Relaxed structures: In2PAs

In In2PAs, one In atom in 16 (site 2 of 2) was replaced by Ga or Sn. All runs used one cell of 32 atoms, in which the atoms and the lattice relaxed.

In2PAs (Pmc21), relaxed in r2SCAN (VASP):
{"group": "Pmc2_1", "cell": {"a": 4.236, "b": 7.341, "c": 6.96}, "sites": [["As", "2b", 0.5, 0.1678, 0.8743], ["In", "2a", 0, 0.3392, 0.0062], ["In", "2b", 0.5, 0.173, 0.4945], ["P", "2a", 0, 0.3352, 0.375]]}

Ga substituting for In (site 2 of 2) in In2PAs (Pmc21), 1 in 16, relaxed in r2SCAN (VASP):
32
Lattice="0 7.3035 6.9245 0 -7.3069 6.9282 8.4343 -0.0017 6.9263" pbc="T T T"
In 0 -2.508 3.379
In 2.092 1.269 3.544
As 2.093 -1.239 4.325
P 0 2.451 4.473
In 0 -4.838 6.897
Ga 0 2.487 6.877
In 4.213 2.476 6.884
In 6.336 -1.294 6.964
In 2.075 -1.237 6.965
As 2 1.302 7.732
P 0 4.721 7.73
As 2.108 -6.101 7.828
P 0 -2.465 7.828
P 4.194 -2.434 7.785
As 6.326 1.204 7.826
In 4.215 -2.478 10.345
In 4.219 4.827 10.344
In 0 -2.497 10.394
In 2.09 1.275 10.381
In 6.342 1.267 10.471
P 4.231 -4.864 11.247
P 4.204 2.441 11.245
As 2.112 -1.21 11.253
As 6.341 -1.241 11.251
P 0 2.442 11.268
As 6.322 6.095 11.251
In 4.221 2.474 13.811
In 2.098 -1.296 13.89
In 6.359 -1.239 13.892
P 4.24 -2.435 14.712
As 6.434 1.3 14.659
In 6.344 1.273 17.308

Ga substituting for In (site 2 of 2) in In2PAs (Pmc21), 1 in 16, relaxed in PBEsol (Quantum ESPRESSO):
32
Lattice="0 7.2562 6.8781 0 -7.2598 6.8819 8.3803 -0.0018 6.88" pbc="T T T"
In 0 -2.493 3.352
In 2.079 1.264 3.525
As 2.079 -1.232 4.296
P 0 2.436 4.439
In 0 -4.805 6.848
Ga 0 2.473 6.828
In 4.189 2.461 6.836
In 6.296 -1.289 6.922
In 2.062 -1.232 6.922
P 4.167 -2.419 7.733
As 1.99 1.292 7.678
P 0 4.692 7.677
As 2.094 -6.063 7.778
P 0 -2.45 7.776
As 6.287 1.195 7.776
In 0 -2.483 10.323
In 4.187 -2.465 10.274
In 2.077 1.27 10.311
In 4.193 4.793 10.273
In 6.302 1.263 10.405
P 4.205 -4.833 11.172
As 2.098 -1.2 11.179
As 6.301 -1.233 11.176
P 0 2.426 11.191
P 4.176 2.425 11.17
As 6.282 6.058 11.177
In 4.191 2.459 13.716
In 2.084 -1.29 13.802
In 6.318 -1.234 13.802
P 4.213 -2.421 14.613
As 6.391 1.29 14.558
In 6.303 1.268 17.191

Sn substituting for In (site 2 of 2) in In2PAs (Pmc21), 1 in 16, relaxed in r2SCAN (VASP):
32
Lattice="0 7.3938 6.9387 0 -7.3965 6.9416 8.5225 -0.0014 6.9401" pbc="T T T"
In 0 -2.509 3.439
In 2.146 1.274 3.523
As 2.129 -1.243 4.332
P 0 2.483 4.335
In 0 -4.895 6.907
Sn 0 2.503 6.928
In 4.281 2.523 6.898
In 2.124 -1.312 6.976
In 6.372 -1.271 6.973
As 2.129 -6.158 7.813
P 0 -2.495 7.811
P 4.263 -2.48 7.803
As 2.157 1.22 7.798
As 6.394 1.237 7.811
P 0 4.939 7.789
In 0 -2.493 10.387
In 4.264 -2.511 10.373
In 4.258 4.884 10.372
In 2.129 1.284 10.466
In 6.377 1.273 10.463
P 4.264 -4.91 11.271
As 2.138 -1.238 11.268
As 6.394 -1.245 11.272
P 0 2.482 11.268
P 4.258 2.485 11.269
As 6.385 6.158 11.267
In 4.242 2.522 13.838
In 2.15 -1.272 13.913
In 6.399 -1.314 13.916
P 4.259 -2.481 14.744
As 6.365 1.218 14.738
In 6.394 1.282 17.406

Sn substituting for In (site 2 of 2) in In2PAs (Pmc21), 1 in 16, relaxed in PBEsol (Quantum ESPRESSO):
32
Lattice="0 7.3519 6.8885 0 -7.353 6.8897 8.467 -0.0006 6.8891" pbc="T T T"
In 0 -2.497 3.409
In 2.131 1.272 3.502
As 2.114 -1.234 4.298
P 0 2.471 4.302
In 4.253 2.514 6.846
In 0 -4.866 6.856
In 2.106 -1.309 6.927
In 6.33 -1.268 6.924
Sn 0 2.488 6.878
P 4.234 -2.465 7.744
As 2.145 1.21 7.74
P 0 4.909 7.729
As 2.116 -6.124 7.755
P 0 -2.485 7.756
As 6.351 1.228 7.754
In 0 -2.479 10.313
In 4.237 -2.497 10.295
In 4.23 4.856 10.294
In 2.113 1.284 10.392
In 6.336 1.271 10.391
P 4.237 -4.878 11.186
As 2.125 -1.226 11.183
As 6.353 -1.235 11.187
P 0 2.472 11.186
P 4.23 2.475 11.185
As 6.341 6.127 11.182
In 4.214 2.513 13.735
In 2.137 -1.268 13.813
In 6.361 -1.31 13.816
P 4.233 -2.465 14.633
As 6.321 1.209 14.629
In 6.354 1.283 17.281
